Relaxed structures: K3Cl2Br

A uniaxial stress strained K3Cl2Br along [110]. Positive strain is tensile. Indices refer to the conventional cell of the ordered crystal (I4/mmm). On the cubic axes of the simpler crystal in which Cl and Br aren't told apart, [110] is of the type <100>. The atoms and the rest of the lattice relaxed, so that the only stress is the imposed one.

K3Cl2Br (I4/mmm), +1% uniaxial strain along [110], relaxed in PBEsol (VASP):
{"group": "Fmmm", "cell": {"a": 6.356, "b": 6.427, "c": 19.021}, "sites": [["Br", "4b", 0, 0, 0.5], ["Cl", "8i", 0, 0, 0.1669], ["K", "4a", 0, 0, 0], ["K", "8i", 0, 0, 0.3299]]}

K3Cl2Br (I4/mmm), +2% uniaxial strain along [110], relaxed in PBEsol (VASP):
{"group": "Fmmm", "cell": {"a": 6.349, "b": 6.491, "c": 18.999}, "sites": [["Br", "4b", 0, 0, 0.5], ["Cl", "8i", 0, 0, 0.1669], ["K", "4a", 0, 0, 0], ["K", "8i", 0, 0, 0.3299]]}

K3Cl2Br (I4/mmm), +3% uniaxial strain along [110], relaxed in PBEsol (VASP):
{"group": "Fmmm", "cell": {"a": 6.342, "b": 6.554, "c": 18.978}, "sites": [["Br", "4b", 0, 0, 0.5], ["Cl", "8i", 0, 0, 0.1668], ["K", "4a", 0, 0, 0], ["K", "8i", 0, 0, 0.3298]]}

K3Cl2Br (I4/mmm), +3% uniaxial strain along [110], other dimensions held, relaxed in PBEsol (VASP):
{"group": "Fmmm", "cell": {"a": 6.364, "b": 6.554, "c": 19.044}, "sites": [["Br", "4b", 0, 0, 0.5], ["Cl", "8i", 0, 0, 0.1669], ["K", "4a", 0, 0, 0], ["K", "8i", 0, 0, 0.3298]]}
